Relaxed structures: Cd2SSe

In Cd2SSe, one Cd atom in 18 (site 3 of 6) was replaced by Mg, Al or Ga. All runs used one cell of 36 atoms, in which the atoms and the lattice relaxed.

Mg substituting for Cd (site 3 of 6) in Cd2SSe (P3m1), 1 in 18, relaxed in PBEsol (VASP):
{"group": "P31m", "cell": {"a": 7.289, "c": 20.616}, "sites": [["Cd", "1a", 0, 0, 0.3368], ["Cd", "2b", "1/3", "2/3", 0.3374], ["Cd", "2b", "1/3", "2/3", 0.6563], ["Cd", "3c", 0, 0.333, 0.4979], ["Cd", "3c", 0, 0.3337, 0.003], ["Cd", "3c", 0, 0.6665, 0.1771], ["Cd", "3c", 0, 0.6701, 0.829], ["Mg", "1a", 0, 0, 0.6543], ["S", "1a", 0, 0, 0.4596], ["S", "2b", "1/3", "2/3", 0.4603], ["S", "3c", 0, 0.3269, 0.6207], ["S", "3c", 0, 0.6664, 0.2996], ["Se", "1a", 0, 0, 0.7797], ["Se", "2b", "1/3", "2/3", 0.7841], ["Se", "3c", 0, 0.3333, 0.1307], ["Se", "3c", 0, 0.6672, 0.9565]]}

Al substituting for Cd (site 3 of 6) in Cd2SSe (P3m1), 1 in 18, spin-polarized, relaxed in PBEsol (VASP):
{"group": "P31m", "cell": {"a": 7.301, "c": 20.549}, "sites": [["Al", "1a", 0, 0, 0.6565], ["Cd", "1a", 0, 0, 0.3334], ["Cd", "2b", "1/3", "2/3", 0.3391], ["Cd", "2b", "1/3", "2/3", 0.6553], ["Cd", "3c", 0, 0.3273, 0.4964], ["Cd", "3c", 0, 0.3357, 0.0029], ["Cd", "3c", 0, 0.6649, 0.1774], ["Cd", "3c", 0, 0.6676, 0.8286], ["S", "1a", 0, 0, 0.4572], ["S", "2b", "1/3", "2/3", 0.4642], ["S", "3c", 0, 0.3025, 0.6229], ["S", "3c", 0, 0.6642, 0.3007], ["Se", "1a", 0, 0, 0.7748], ["Se", "2b", "1/3", "2/3", 0.7828], ["Se", "3c", 0, 0.3322, 0.1307], ["Se", "3c", 0, 0.6694, 0.9555]]}

Ga substituting for Cd (site 3 of 6) in Cd2SSe (P3m1), 1 in 18, spin-polarized, relaxed in PBEsol (VASP) (doubtful):
{"group": "P31m", "cell": {"a": 7.3, "c": 20.58}, "sites": [["Cd", "1a", 0, 0, 0.3342], ["Cd", "2b", "1/3", "2/3", 0.3383], ["Cd", "2b", "1/3", "2/3", 0.6551], ["Cd", "3c", 0, 0.3289, 0.497], ["Cd", "3c", 0, 0.335, 0.0032], ["Cd", "3c", 0, 0.6654, 0.1774], ["Cd", "3c", 0, 0.6672, 0.8288], ["Ga", "1a", 0, 0, 0.6564], ["S", "1a", 0, 0, 0.4578], ["S", "2b", "1/3", "2/3", 0.4626], ["S", "3c", 0, 0.3111, 0.6223], ["S", "3c", 0, 0.6649, 0.3002], ["Se", "1a", 0, 0, 0.7768], ["Se", "2b", "1/3", "2/3", 0.7829], ["Se", "3c", 0, 0.3326, 0.1308], ["Se", "3c", 0, 0.6686, 0.956]]}
